Relaxed structures: InGaAlAs3

The Al and Ga atoms of InGaAlAs3 were arranged in different patterns on the sites that they share. All patterns used one cell of 24 atoms with 8 of these sites, and the atoms and the lattice relaxed.

InGaAlAs3 (Cm), Cm order with 71% unlike pairs, relaxed in LDA (VASP):
{"group": "Cm", "cell": {"a": 13.494, "b": 4.072, "c": 5.763, "beta": 115.25}, "sites": [["Al", "2a", 0.3312, 0, 0.3303], ["As", "2a", 0.0002, 0.5, 0.7246], ["As", "2a", 0.1746, 0, 0.438], ["As", "2a", 0.325, 0.5, 0.087], ["Ga", "2a", 0.1687, 0.5, 0.6688], ["In", "2a", 0.0003, 0, 0.0013]]}

InGaAlAs3 (Pmm2), relaxed in LDA (VASP):
{"group": "Pmm2", "cell": {"a": 4.073, "b": 12.212, "c": 5.764}, "sites": [["Al", "2g", 0, 0.3307, 0.9996], ["As", "1b", 0, 0.5, 0.2237], ["As", "1c", 0.5, 0, 0.7252], ["As", "2g", 0, 0.1743, 0.2631], ["As", "2h", 0.5, 0.3246, 0.7623], ["Ga", "2h", 0.5, 0.1681, 0.4997], ["In", "1a", 0, 0, 0.0011], ["In", "1d", 0.5, 0.5, 0.5012]]}

InGaAlAs3 (Cm), Cm order with 57% unlike pairs, relaxed in LDA (VASP):
{"group": "Cm", "cell": {"a": 11.526, "b": 8.143, "c": 13.496, "beta": 115.26}, "sites": [["Al", "2a", 0.0837, 0, 0.1685], ["Al", "2a", 0.4157, 0, 0.8315], ["Al", "4b", 0.4152, 0.2495, 0.3317], ["As", "2a", 0.112, 0, 0.9996], ["As", "2a", 0.1125, 0.5, 0.0006], ["As", "2a", 0.2935, 0, 0.3254], ["As", "2a", 0.2937, 0.5, 0.3253], ["As", "2a", 0.4692, 0, 0.6748], ["As", "2a", 0.4693, 0.5, 0.6749], ["As", "4b", 0.1124, 0.2499, 0.5006], ["As", "4b", 0.2942, 0.2508, 0.8255], ["As", "4b", 0.4688, 0.2493, 0.175], ["Ga", "2a", 0.0843, 0.5, 0.169], ["Ga", "2a", 0.4158, 0.5, 0.8309], ["Ga", "4b", 0.085, 0.2504, 0.6693], ["In", "2a", 0.2508, 0.5, 0.5005], ["In", "2a", 0.2508, 0, 0.5007], ["In", "4b", 0.2506, 0.25, 0.0002]]}

InGaAlAs3 (Pmn21), relaxed in LDA (VASP):
{"group": "Pmn2_1", "cell": {"a": 4.071, "b": 12.205, "c": 5.763}, "sites": [["Al", "2a", 0, 0.4183, 0.0018], ["As", "2a", 0, 0.2495, 0.7757], ["As", "2a", 0, 0.5751, 0.7384], ["As", "2a", 0, 0.9246, 0.736], ["Ga", "2a", 0, 0.0806, 0.9988], ["In", "2a", 0, 0.7504, 0.9991]]}
